Relaxed structures from a DFT study of P on Ga's site in GaN (P63mc)

They can include metastable forms and reference structures, such as a clean host or a free molecule. Learned potentials proposed many of the starting structures, and made any amorphous part.

A periodic cell (Ga35N36P, charge +2), relaxed in r2SCAN:
72
Lattice="9.5516 0 0 4.7758 8.2719 0 0 0 10.3689" pbc="T T T"
P 9.56 1.84 0.004
Ga 3.205 1.879 0.019
Ga 6.365 1.879 0.02
Ga 4.783 4.598 0.007
Ga 7.928 4.593 0.02
Ga 11.191 4.591 0.02
Ga 6.352 7.324 0.019
Ga 12.771 7.326 0.02
Ga 9.563 7.358 0.016
N 9.556 1.839 1.699
N 3.188 1.84 1.948
N 6.371 1.842 1.949
N 7.958 4.593 1.948
N 11.15 4.593 1.949
N 6.368 7.347 1.948
N 12.742 7.349 1.949
N 4.778 4.593 1.955
N 9.555 7.351 1.959
Ga 1.625 0.9 2.566
Ga 4.779 0.913 2.605
Ga 7.933 0.901 2.568
Ga 3.192 3.678 2.612
Ga 6.364 3.679 2.612
Ga 9.554 3.709 2.567
Ga 4.779 6.425 2.611
Ga 7.968 6.435 2.606
Ga 11.142 6.436 2.607
N 1.587 0.926 4.506
N 7.976 0.927 4.508
N 9.557 3.667 4.507
N 4.782 0.924 4.554
N 3.187 3.677 4.557
N 6.376 3.678 4.557
N 4.782 6.438 4.556
N 7.964 6.434 4.554
N 11.153 6.434 4.554
Ga 3.185 1.839 5.181
Ga 6.378 1.839 5.182
Ga 9.558 1.84 5.154
Ga 4.781 4.598 5.186
Ga 7.968 4.595 5.183
Ga 11.146 4.595 5.182
Ga 6.373 7.359 5.182
Ga 9.558 7.355 5.185
Ga 12.743 7.359 5.182
N 9.555 1.836 7.104
N 4.778 4.593 7.136
N 9.555 7.351 7.138
N 3.173 1.828 7.156
N 6.386 1.829 7.157
N 7.977 4.586 7.157
N 11.133 4.586 7.157
N 6.371 7.367 7.157
N 12.739 7.367 7.157
Ga 1.572 0.932 7.749
Ga 9.556 3.647 7.75
Ga 4.78 0.911 7.764
Ga 7.987 0.931 7.751
Ga 3.19 3.677 7.762
Ga 6.367 3.678 7.762
Ga 4.779 6.427 7.763
Ga 7.969 6.436 7.763
Ga 11.141 6.436 7.764
N 4.786 0.923 9.729
N 3.193 3.68 9.717
N 6.375 3.682 9.718
N 4.786 6.434 9.719
N 7.97 6.438 9.729
N 11.154 6.437 9.729
N 1.396 1.042 9.807
N 8.171 1.04 9.809
N 9.562 3.44 9.809

A periodic cell (Ga35N36P), relaxed in r2SCAN:
72
Lattice="9.5516 0 0 4.7758 8.2719 0 0 0 10.3689" pbc="T T T"
Ga 4.785 4.598 0.021
Ga 7.971 4.567 0.003
Ga 11.149 4.567 0
Ga 6.352 7.373 0.002
Ga 9.561 7.356 0.022
N 3.172 1.829 1.936
N 6.383 1.829 1.936
N 7.976 4.588 1.944
N 11.133 4.588 1.939
N 6.371 7.368 1.942
N 12.738 7.368 1.937
N 4.779 4.595 1.965
N 9.554 7.351 1.962
Ga 4.778 0.923 2.589
Ga 3.175 3.669 2.596
Ga 6.381 3.669 2.598
Ga 4.778 6.447 2.597
Ga 7.958 6.431 2.592
Ga 11.151 6.431 2.59
Ga 1.615 0.907 2.678
Ga 7.941 0.907 2.676
Ga 9.555 3.702 2.68
N 9.553 1.838 2.801
N 4.782 0.925 4.537
N 3.19 3.679 4.548
N 6.377 3.677 4.55
N 4.782 6.44 4.549
N 7.962 6.434 4.54
N 11.154 6.435 4.539
N 1.707 0.863 4.637
N 7.86 0.861 4.635
N 9.562 3.804 4.638
Ga 9.558 1.842 4.911
Ga 3.219 1.842 5.208
Ga 6.347 1.84 5.208
Ga 4.783 4.599 5.177
Ga 7.955 4.62 5.209
Ga 11.165 4.622 5.21
Ga 6.387 7.335 5.207
Ga 12.729 7.334 5.208
Ga 9.558 7.356 5.169
N 9.553 1.834 6.987
N 4.779 4.594 7.138
N 9.554 7.351 7.136
N 3.203 1.847 7.164
N 6.354 1.846 7.165
N 7.949 4.602 7.164
N 11.162 4.602 7.165
N 6.371 7.331 7.161
N 12.739 7.33 7.163
Ga 1.562 0.936 7.648
Ga 7.994 0.934 7.651
Ga 9.555 3.633 7.652
Ga 4.779 0.912 7.786
Ga 3.195 3.68 7.782
Ga 6.364 3.68 7.782
Ga 4.78 6.423 7.782
Ga 7.968 6.434 7.786
Ga 11.141 6.435 7.786
N 1.442 1.016 9.642
N 8.125 1.012 9.645
N 9.562 3.486 9.649
N 4.784 0.92 9.743
N 3.194 3.681 9.736
N 6.374 3.682 9.735
N 4.785 6.433 9.736
N 7.969 6.435 9.744
N 11.151 6.436 9.743
P 9.562 1.835 10.308
Ga 3.163 1.854 10.366
Ga 6.405 1.853 10.366
Ga 12.769 7.375 10.366

A periodic cell (Ga69N70P, charge +2), relaxed in r2SCAN:
140
Lattice="9.5516 5.5146 -5.1844 3.1839 11.0292 5.1844 11.1435 -2.7573 5.1844" pbc="T T T"
N 9.551 7.353 -3.496
N 7.966 4.599 -3.239
N 11.142 4.597 -3.24
Ga 6.36 3.672 -2.595
Ga 9.553 3.665 -2.584
Ga 7.934 6.42 -2.621
Ga 11.17 6.421 -2.625
N 7.973 6.441 -0.686
N 11.127 6.442 -0.689
N 9.552 9.171 -0.689
N 1.38 1.04 -0.568
N 6.367 3.676 -0.648
N 9.556 3.67 -0.641
N 12.751 3.676 -0.641
N 15.968 3.68 -0.638
N 14.327 6.433 -0.647
N 12.741 9.193 -0.645
N 11.144 11.947 -0.647
Ga 6.35 1.838 -0.009
Ga 9.546 1.831 -0.005
Ga 12.733 1.836 -0.005
Ga 3.183 1.872 0.009
Ga 4.786 4.601 -0.004
Ga 7.963 4.594 -0.014
Ga 11.149 4.598 -0.017
Ga 14.343 4.599 -0.003
Ga 17.514 4.633 0.015
Ga 6.368 7.356 -0.014
Ga 9.551 7.352 -0.003
Ga 12.731 7.354 -0.012
Ga 15.908 7.36 -0.002
Ga 7.965 10.113 -0.017
Ga 11.143 10.106 -0.012
Ga 14.336 10.115 -0.001
Ga 12.736 12.854 -0.002
N 3.18 1.843 1.941
N 6.366 1.838 1.944
N 15.918 1.838 1.949
N 1.593 4.591 1.941
N 4.776 4.596 1.945
N 7.964 4.596 1.939
N 11.144 4.6 1.936
N 17.516 4.6 1.946
N 12.729 7.348 1.938
N 15.918 7.348 1.949
N 6.371 7.357 1.939
N 9.552 7.353 1.94
N 19.104 7.351 1.945
N 7.964 10.109 1.936
N 11.136 10.108 1.938
N 17.516 10.109 1.946
N 12.73 12.87 1.949
N 15.921 12.873 1.946
N 4.785 -0.918 1.954
N 9.562 1.827 1.968
N 12.72 1.825 1.969
N 14.326 4.59 1.951
N 14.327 10.111 1.952
N 9.545 12.87 1.951
Ga 4.783 0.917 2.591
Ga 7.953 0.924 2.581
Ga 11.14 0.89 2.557
Ga 14.329 0.921 2.58
Ga 3.195 3.684 2.6
Ga 6.371 3.679 2.584
Ga 9.558 3.679 2.577
Ga 12.727 3.676 2.579
Ga 15.911 3.673 2.59
Ga 4.779 6.436 2.584
Ga 7.961 6.435 2.583
Ga 11.142 6.435 2.589
Ga 14.319 6.433 2.587
Ga 17.501 6.442 2.601
Ga 20.697 6.464 2.56
Ga 6.373 9.196 2.577
Ga 9.551 9.19 2.589
Ga 12.729 9.188 2.577
Ga 15.921 9.191 2.582
Ga 19.106 9.206 2.591
Ga 7.954 11.942 2.579
Ga 11.139 11.943 2.587
Ga 17.512 11.949 2.586
Ga 14.327 11.951 2.582
Ga 15.933 14.702 2.591
N 7.96 0.919 4.536
N 14.327 0.918 4.534
N 9.574 3.64 4.537
N 12.713 3.635 4.537
N 6.374 3.674 4.536
N 15.92 3.675 4.536
N 4.778 6.439 4.536
N 7.961 6.433 4.537
N 11.144 6.427 4.546
N 14.318 6.422 4.547
N 17.509 6.439 4.544
N 3.185 9.191 4.536
N 6.348 9.227 4.537
N 9.547 9.193 4.546
N 12.73 9.187 4.536
N 15.922 9.187 4.538
N 19.112 9.203 4.543
N 7.912 11.948 4.537
N 11.129 11.945 4.547
N 14.326 11.951 4.538
N 17.517 11.951 4.548
N 20.723 11.987 4.546
N 9.763 -1.716 4.619
N 11.143 0.674 4.617
Ga 14.325 10.109 5.141
P 11.144 -0.919 5.177
Ga 9.519 1.826 5.197
Ga 12.765 1.821 5.194
Ga 7.965 4.59 5.177
Ga 11.144 4.594 5.188
Ga 14.319 4.58 5.176
Ga 6.367 7.36 5.178
Ga 9.551 7.352 5.183
Ga 12.732 7.354 5.183
Ga 15.91 7.351 5.18
Ga 4.749 10.089 5.197
Ga 7.959 10.111 5.188
Ga 11.143 10.106 5.183
Ga 17.509 10.109 5.179
Ga 20.706 10.122 5.182
Ga 19.108 12.87 5.184
Ga 22.321 12.851 5.199
N 11.148 4.604 7.139
N 14.325 4.595 7.129
N 9.554 7.355 7.137
N 14.327 10.111 7.101
N 12.741 7.372 7.157
N 15.914 7.368 7.153
N 11.162 10.106 7.156
N 17.492 10.104 7.153
Ga 12.762 9.208 7.743
Ga 15.892 9.204 7.741
Ga 12.737 3.685 7.775
Ga 11.144 6.444 7.774
Ga 14.327 6.427 7.766
Ga 9.56 9.188 7.774

A periodic cell (Ga35N36P, charge +2), relaxed in HSE06:
72
Lattice="9.5516 0 0 4.7758 8.2719 0 0 0 10.3689" pbc="T T T"
Ga 3.199 1.878 0.021
Ga 6.367 1.879 0.021
Ga 4.783 4.597 0.007
Ga 7.93 4.59 0.02
Ga 11.187 4.587 0.021
Ga 6.349 7.328 0.019
Ga 12.771 7.329 0.02
Ga 9.56 7.357 0.023
N 9.556 1.838 1.688
N 3.189 1.841 1.95
N 6.369 1.841 1.95
N 7.957 4.594 1.948
N 11.151 4.594 1.949
N 6.368 7.346 1.948
N 12.742 7.346 1.949
N 4.778 4.593 1.957
N 9.555 7.352 1.967
Ga 1.623 0.9 2.557
Ga 4.779 0.914 2.609
Ga 7.934 0.901 2.558
Ga 3.192 3.678 2.613
Ga 6.365 3.679 2.613
Ga 9.554 3.708 2.555
Ga 4.779 6.425 2.612
Ga 7.966 6.435 2.608
Ga 11.144 6.434 2.609
N 1.59 0.927 4.498
N 7.977 0.927 4.498
N 9.559 3.668 4.496
N 4.784 0.925 4.558
N 3.189 3.677 4.559
N 6.378 3.678 4.558
N 4.784 6.439 4.557
N 7.966 6.436 4.557
N 11.154 6.435 4.557
Ga 9.559 1.841 5.142
Ga 3.185 1.839 5.183
Ga 6.382 1.84 5.183
Ga 4.783 4.598 5.189
Ga 7.972 4.594 5.181
Ga 11.146 4.594 5.181
Ga 6.374 7.361 5.181
Ga 9.56 7.356 5.192
Ga 12.745 7.361 5.182
N 9.554 1.836 7.092
N 4.778 4.593 7.141
N 9.555 7.352 7.146
N 3.173 1.828 7.159
N 6.384 1.829 7.159
N 7.976 4.588 7.157
N 11.133 4.587 7.157
N 6.372 7.366 7.157
N 12.738 7.366 7.158
Ga 1.568 0.933 7.741
Ga 7.99 0.933 7.741
Ga 9.554 3.644 7.739
Ga 4.779 0.912 7.773
Ga 3.189 3.677 7.766
Ga 6.368 3.677 7.766
Ga 4.779 6.429 7.766
Ga 7.968 6.436 7.771
Ga 11.142 6.436 7.772
N 4.784 0.924 9.74
N 3.192 3.68 9.723
N 6.374 3.682 9.724
N 4.785 6.433 9.724
N 7.967 6.436 9.738
N 11.154 6.436 9.739
N 1.394 1.043 9.802
N 8.168 1.038 9.802
N 9.562 3.44 9.801
P 9.556 1.84 10.362

A periodic cell (Ga35N36P), relaxed in HSE06:
72
Lattice="9.5516 0 0 4.7758 8.2719 0 0 0 10.3689" pbc="T T T"
Ga 4.785 4.599 0.024
Ga 7.97 4.568 0.001
Ga 11.151 4.567 -0.001
Ga 6.351 7.373 0
Ga 9.56 7.356 0.025
N 3.174 1.83 1.936
N 6.382 1.831 1.936
N 7.974 4.588 1.942
N 11.135 4.588 1.938
N 6.371 7.366 1.941
N 12.739 7.366 1.937
N 4.779 4.595 1.968
N 9.554 7.351 1.965
Ga 4.778 0.922 2.591
Ga 3.177 3.67 2.598
Ga 6.381 3.669 2.599
Ga 4.779 6.446 2.598
Ga 7.959 6.431 2.593
Ga 11.151 6.431 2.592
Ga 1.615 0.907 2.674
Ga 7.941 0.906 2.673
Ga 9.555 3.702 2.676
N 9.553 1.837 2.793
N 4.782 0.925 4.54
N 7.962 6.434 4.541
N 11.154 6.434 4.541
N 1.708 0.863 4.634
N 7.86 0.861 4.633
N 3.191 3.679 4.55
N 6.378 3.676 4.551
N 9.562 3.803 4.635
N 4.782 6.44 4.55
Ga 9.559 1.841 4.903
Ga 3.218 1.841 5.21
Ga 6.348 1.839 5.211
Ga 4.784 4.599 5.178
Ga 7.956 4.619 5.21
Ga 11.164 4.621 5.211
Ga 6.387 7.335 5.208
Ga 12.729 7.334 5.21
Ga 9.558 7.355 5.17
N 9.553 1.835 6.981
N 4.779 4.594 7.14
N 9.554 7.351 7.138
N 3.202 1.846 7.166
N 6.354 1.845 7.167
N 7.949 4.602 7.165
N 11.161 4.601 7.167
N 6.371 7.334 7.163
N 12.738 7.333 7.166
Ga 1.558 0.939 7.648
Ga 7.998 0.938 7.651
Ga 9.555 3.629 7.651
Ga 4.778 0.912 7.787
Ga 3.194 3.679 7.783
Ga 6.365 3.679 7.782
Ga 4.78 6.425 7.783
Ga 7.967 6.434 7.786
Ga 11.142 6.434 7.787
N 1.447 1.014 9.641
N 8.118 1.008 9.645
N 9.563 3.494 9.647
N 4.784 0.92 9.746
N 3.196 3.682 9.738
N 6.373 3.682 9.738
N 4.785 6.433 9.738
N 7.969 6.436 9.745
N 11.151 6.436 9.745
P 9.561 1.836 10.283
Ga 3.164 1.855 10.366
Ga 6.403 1.854 10.366
Ga 12.768 7.373 10.367

A periodic cell (Ga35N36P, charge +1, net moment 1 μB), relaxed in HSE06:
72
Lattice="9.5516 0 0 4.7758 8.2719 0 0 0 10.3689" pbc="T T T"
P 9.558 1.843 0.007
Ga 3.201 1.873 0.028
Ga 6.366 1.87 0.027
Ga 4.783 4.597 0.016
Ga 7.933 4.592 0.028
Ga 11.183 4.591 0.028
Ga 6.353 7.327 0.027
Ga 12.762 7.331 0.026
Ga 9.559 7.356 0.027
N 9.557 1.836 1.705
N 3.19 1.842 1.962
N 6.372 1.843 1.961
N 4.78 4.593 1.966
N 7.959 4.593 1.96
N 11.152 4.593 1.961
N 6.369 7.347 1.959
N 12.744 7.348 1.96
N 9.556 7.352 1.973
Ga 1.626 0.9 2.573
Ga 4.781 0.913 2.614
Ga 7.933 0.899 2.574
Ga 3.194 3.679 2.621
Ga 6.366 3.679 2.621
Ga 9.556 3.709 2.571
Ga 4.78 6.423 2.619
Ga 7.968 6.435 2.613
Ga 11.144 6.435 2.613
N 1.589 0.926 4.515
N 7.976 0.926 4.516
N 9.558 3.666 4.513
N 4.783 0.925 4.563
N 3.19 3.677 4.567
N 6.376 3.678 4.568
N 4.784 6.436 4.566
N 7.965 6.434 4.562
N 11.153 6.434 4.562
Ga 3.187 1.839 5.192
Ga 6.379 1.84 5.192
Ga 9.559 1.84 5.162
Ga 4.783 4.597 5.199
Ga 7.969 4.594 5.191
Ga 11.148 4.594 5.19
Ga 6.373 7.358 5.191
Ga 9.559 7.355 5.193
Ga 12.745 7.358 5.19
N 9.554 1.838 7.11
N 9.555 7.353 7.144
N 3.173 1.83 7.166
N 6.384 1.831 7.165
N 4.779 4.595 7.151
N 7.976 4.589 7.165
N 11.135 4.588 7.163
N 6.37 7.368 7.166
N 12.741 7.367 7.163
Ga 1.571 0.933 7.761
Ga 4.779 0.91 7.781
Ga 7.986 0.931 7.761
Ga 9.556 3.649 7.758
Ga 3.19 3.678 7.778
Ga 6.369 3.678 7.778
Ga 4.779 6.429 7.779
Ga 7.97 6.439 7.779
Ga 11.141 6.438 7.779
N 4.781 0.921 9.742
N 3.191 3.679 9.733
N 6.375 3.679 9.733
N 4.782 6.434 9.735
N 7.966 6.437 9.741
N 11.148 6.436 9.741
N 1.39 1.044 9.817
N 8.171 1.038 9.816
N 9.56 3.439 9.812

A periodic cell (Ga35N36P, charge +2), relaxed in DD-RSH-CAM:
72
Lattice="9.5516 0 0 4.7758 8.2719 0 0 0 10.3689" pbc="T T T"
Ga 3.197 1.879 0.021
Ga 6.369 1.88 0.021
Ga 4.783 4.597 0.007
Ga 7.93 4.587 0.02
Ga 11.187 4.585 0.021
Ga 6.347 7.329 0.02
Ga 12.773 7.329 0.02
Ga 9.56 7.356 0.023
N 9.556 1.838 1.685
N 7.956 4.594 1.949
N 11.152 4.594 1.95
N 6.368 7.345 1.948
N 12.742 7.346 1.949
N 3.189 1.841 1.95
N 6.369 1.841 1.95
N 4.778 4.593 1.958
N 9.555 7.351 1.968
Ga 1.623 0.9 2.554
Ga 4.779 0.914 2.609
Ga 7.934 0.901 2.555
Ga 3.193 3.679 2.613
Ga 6.365 3.679 2.613
Ga 9.554 3.708 2.552
Ga 4.779 6.425 2.612
Ga 7.966 6.434 2.608
Ga 11.144 6.434 2.608
N 1.59 0.927 4.496
N 7.977 0.927 4.497
N 9.559 3.668 4.495
N 4.785 0.925 4.559
N 3.189 3.677 4.559
N 6.378 3.678 4.559
N 4.784 6.439 4.558
N 7.967 6.436 4.558
N 11.154 6.435 4.558
Ga 9.559 1.841 5.14
Ga 3.185 1.839 5.182
Ga 6.382 1.84 5.182
Ga 4.783 4.598 5.188
Ga 7.972 4.594 5.181
Ga 11.146 4.593 5.181
Ga 6.374 7.361 5.18
Ga 9.56 7.356 5.192
Ga 12.746 7.361 5.181
N 9.554 1.836 7.09
N 4.778 4.593 7.142
N 9.555 7.352 7.148
N 3.173 1.827 7.159
N 6.384 1.828 7.16
N 7.976 4.587 7.157
N 11.132 4.587 7.158
N 6.372 7.367 7.157
N 12.738 7.366 7.159
Ga 1.566 0.934 7.74
Ga 7.991 0.934 7.74
Ga 9.554 3.642 7.739
Ga 4.779 0.913 7.773
Ga 3.189 3.677 7.766
Ga 6.369 3.677 7.766
Ga 4.779 6.429 7.766
Ga 7.968 6.436 7.771
Ga 11.142 6.435 7.772
N 4.784 0.925 9.741
N 3.193 3.68 9.724
N 6.374 3.682 9.725
N 4.785 6.433 9.725
N 7.966 6.436 9.74
N 11.154 6.436 9.74
N 1.391 1.046 9.803
N 8.172 1.04 9.803
N 9.562 3.436 9.802
P 9.556 1.84 10.362

A periodic cell (Ga35N36P), relaxed in DD-RSH-CAM:
72
Lattice="9.5516 0 0 4.7758 8.2719 0 0 0 10.3689" pbc="T T T"
Ga 4.784 4.598 0.022
Ga 7.97 4.566 0
Ga 9.56 7.356 0.023
N 3.172 1.829 1.936
N 6.383 1.829 1.936
N 7.975 4.587 1.943
N 11.133 4.587 1.938
N 6.371 7.367 1.942
N 12.739 7.367 1.937
N 4.779 4.594 1.968
N 9.554 7.351 1.965
Ga 4.779 0.923 2.589
Ga 3.176 3.67 2.596
Ga 6.382 3.669 2.597
Ga 4.779 6.446 2.596
Ga 7.959 6.431 2.591
Ga 11.151 6.431 2.59
Ga 1.614 0.907 2.678
Ga 7.942 0.907 2.676
Ga 9.555 3.7 2.68
N 9.552 1.837 2.801
N 4.782 0.925 4.54
N 3.191 3.679 4.55
N 7.962 6.434 4.542
N 11.155 6.434 4.541
N 1.706 0.863 4.638
N 7.861 0.861 4.636
N 6.378 3.676 4.551
N 9.562 3.802 4.639
N 4.783 6.44 4.55
Ga 9.558 1.841 4.902
Ga 3.218 1.841 5.21
Ga 6.348 1.839 5.21
Ga 4.784 4.599 5.176
Ga 7.955 4.619 5.209
Ga 11.164 4.621 5.211
Ga 6.388 7.335 5.208
Ga 12.729 7.333 5.209
Ga 9.558 7.355 5.169
N 9.552 1.835 6.983
N 4.779 4.594 7.14
N 9.554 7.351 7.138
N 3.203 1.847 7.166
N 6.354 1.845 7.167
N 7.948 4.602 7.165
N 11.161 4.602 7.167
N 6.371 7.333 7.163
N 12.738 7.332 7.166
Ga 1.559 0.938 7.646
Ga 7.997 0.937 7.649
Ga 9.555 3.631 7.648
Ga 4.778 0.912 7.787
Ga 3.195 3.68 7.782
Ga 6.364 3.679 7.781
Ga 4.78 6.425 7.781
Ga 7.967 6.435 7.785
Ga 11.142 6.435 7.787
N 1.44 1.018 9.64
N 8.125 1.013 9.643
N 9.563 3.486 9.646
N 4.784 0.921 9.747
N 3.196 3.682 9.738
N 6.374 3.682 9.738
N 4.786 6.433 9.738
N 7.968 6.436 9.747
N 11.152 6.436 9.746
P 9.561 1.836 10.289
Ga 3.162 1.856 10.365
Ga 6.405 1.855 10.364
Ga 11.15 4.565 10.367
Ga 6.35 7.374 10.368
Ga 12.77 7.374 10.365

A periodic cell (Ga35N36P, charge +1, net moment 1 μB), relaxed in DD-RSH-CAM:
72
Lattice="9.5516 0 0 4.7758 8.2719 0 0 0 10.3689" pbc="T T T"
P 9.558 1.843 0.009
Ga 3.2 1.875 0.028
Ga 6.367 1.871 0.027
Ga 4.783 4.597 0.016
Ga 7.932 4.59 0.028
Ga 11.184 4.59 0.028
Ga 6.351 7.328 0.028
Ga 12.764 7.331 0.026
Ga 9.559 7.356 0.027
N 9.557 1.836 1.702
N 3.19 1.842 1.962
N 6.371 1.843 1.961
N 4.78 4.593 1.966
N 7.959 4.593 1.96
N 11.153 4.593 1.961
N 6.369 7.346 1.96
N 12.744 7.347 1.96
N 9.556 7.352 1.973
Ga 1.627 0.899 2.57
Ga 4.781 0.913 2.613
Ga 7.932 0.899 2.571
Ga 3.194 3.679 2.62
Ga 6.366 3.679 2.62
Ga 9.556 3.709 2.568
Ga 4.78 6.423 2.619
Ga 7.968 6.434 2.613
Ga 11.144 6.435 2.613
N 1.589 0.926 4.514
N 7.976 0.927 4.515
N 9.558 3.666 4.512
N 4.783 0.925 4.564
N 3.19 3.677 4.568
N 6.376 3.678 4.568
N 4.784 6.436 4.566
N 7.965 6.434 4.563
N 11.154 6.434 4.563
Ga 3.187 1.839 5.191
Ga 6.379 1.84 5.191
Ga 9.559 1.84 5.161
Ga 4.783 4.597 5.198
Ga 7.969 4.594 5.19
Ga 11.148 4.594 5.189
Ga 6.373 7.358 5.191
Ga 9.559 7.355 5.193
Ga 12.745 7.358 5.19
N 9.554 1.837 7.109
N 9.555 7.353 7.145
N 3.172 1.83 7.167
N 6.385 1.83 7.167
N 4.779 4.595 7.151
N 7.976 4.589 7.165
N 11.134 4.588 7.164
N 6.37 7.368 7.166
N 12.74 7.367 7.164
Ga 1.569 0.934 7.76
Ga 4.779 0.91 7.781
Ga 7.988 0.932 7.761
Ga 9.556 3.647 7.758
Ga 3.19 3.678 7.777
Ga 6.369 3.678 7.777
Ga 4.779 6.429 7.778
Ga 7.97 6.439 7.779
Ga 11.141 6.438 7.779
N 4.781 0.922 9.743
N 3.191 3.68 9.733
N 6.374 3.679 9.733
N 4.783 6.434 9.735
N 7.966 6.436 9.743
N 11.149 6.436 9.742
N 1.387 1.046 9.819
N 8.174 1.04 9.819
N 9.561 3.436 9.814
